FeAg2Al3Ga3 (P-62m)

This crystal was modelled from FeZn2Al6 (P-62m) by replacing 50% of the Al by Ga in an ordered pattern, then replacing Zn by Ag.

Method
Structure relaxed by PBEsol in the program GPAW. Relaxed separately: the machine-learned potential MACE-MPA-0 and r2SCAN (VASP).

Computing times, on virtual CPUs of a shared Intel Xeon server
Method | k-points | One run
PBEsol (GPAW) | 5×5×10 | 72 s on 2 CPUs
MS-B86bl (VASP) | 5×5×10 | not given
r2SCAN (VASP) | 5×5×10 | not given
MACE-MPA-0 | n/a | under 1 s on 1 CPU
One run is the wall time to compute the 9-atom cell from scratch, at fixed geometry with those k-points, plus any analysis of its bands, orbitals and charges, which differs between methods.

The properties listed below are for a state with no moment on Fe. The density of states is a broadened average over interpolated bands, and can be 20% or more from the value at the Fermi level itself.

Structure
The crystal is hexagonal, P-62m (No. 189), with a = 7.234 Å, c = 3.076 Å. Its sites are Ga 3f (0, 0.3629, 0); Al 3g (0, 0.7384, 1/2); Fe 1a (0, 0, 0); Ag 2d (1/3, 2/3, 1/2).

Properties
Property | PBEsol | MACE-MPA-0 | r2SCAN
Formation energy (eV/atom) | −0.075 | −0.098 | 0.058
Volume per atom (Å³) | 15.49 | 15.75 | 15.51
Bulk modulus (GPa) | n/a | 80 | n/a
Density of states at E_F (states/eV per atom) | 0.60 | n/a | 0.57

It has no band gap in PBEsol.

Stability
At 0 K, MACE-MPA-0 finds no imaginary vibration in a supercell of 36 atoms.